Relaxed structures: Cd3SeTe2

One point defect at a time was put into Cd3SeTe2: Se vacancy; Cd vacancy (next to 4 Te). The perfect cell has 30 atoms. Its lattice was held, and the atoms relaxed.

A neutral Se vacancy in Cd3SeTe2 (I-4m2), 30-atom cell, relaxed in PBEsol (GPAW):
29
Lattice="-8.9845 4.4923 0 -4.4923 -8.9845 0 6.7384 2.2461 9.4614" pbc="T T T"
Cd -8.954 -4.404 0.034
Cd -8.914 -0.062 0.048
Te -4.394 -6.656 1.591
Te -4.56 2.23 1.601
Te -8.983 2.257 1.663
Te -8.82 -2.263 1.831
Te -4.692 -2.244 1.778
Cd -2.214 1.598 2.87
Cd -2.304 -2.355 3.249
Cd -2.194 -6.758 3.348
Cd -6.761 2.229 3.386
Cd -6.736 -2.713 3.885
Se -2.434 -4.51 4.786
Se -6.803 -0.06 4.765
Se -2.233 -0.122 4.78
Se 2.456 -0.006 4.794
Cd -5 -4.249 5.882
Cd -3.947 4.711 5.93
Cd 0.121 0.074 6.134
Cd -0.106 -4.463 6.177
Cd -4.573 0.11 6.213
Te -0.094 2.426 7.63
Te -4.367 2.447 7.731
Te -4.478 -2.201 7.797
Te 0.011 -2.18 7.795
Te 4.446 2.248 7.831
Cd -6.731 -2.22 9.439
Cd 2.315 -2.081 9.386
Cd 2.089 2.188 9.405

A neutral Cd vacancy (next to 4 Te) in Cd3SeTe2 (I-4m2), 30-atom cell, spin-polarized, relaxed in PBEsol (GPAW):
{"group": "I-4", "cell": {"a": 10.045, "c": 18.923}, "sites": [["Cd", "4e", 0, 0, 0.3261], ["Cd", "8g", 0.0893, 0.296, 0.8286], ["Cd", "8g", 0.1034, 0.2924, 0.1718], ["Cd", "8g", 0.1133, 0.3048, 0.5027], ["Se", "2d", 0, 0.5, 0.75], ["Se", "8g", 0.1019, 0.7996, 0.2503], ["Te", "4f", 0, 0.5, 0.0867], ["Te", "8g", 0.0881, 0.8276, 0.9214], ["Te", "8g", 0.097, 0.7953, 0.5864]]}
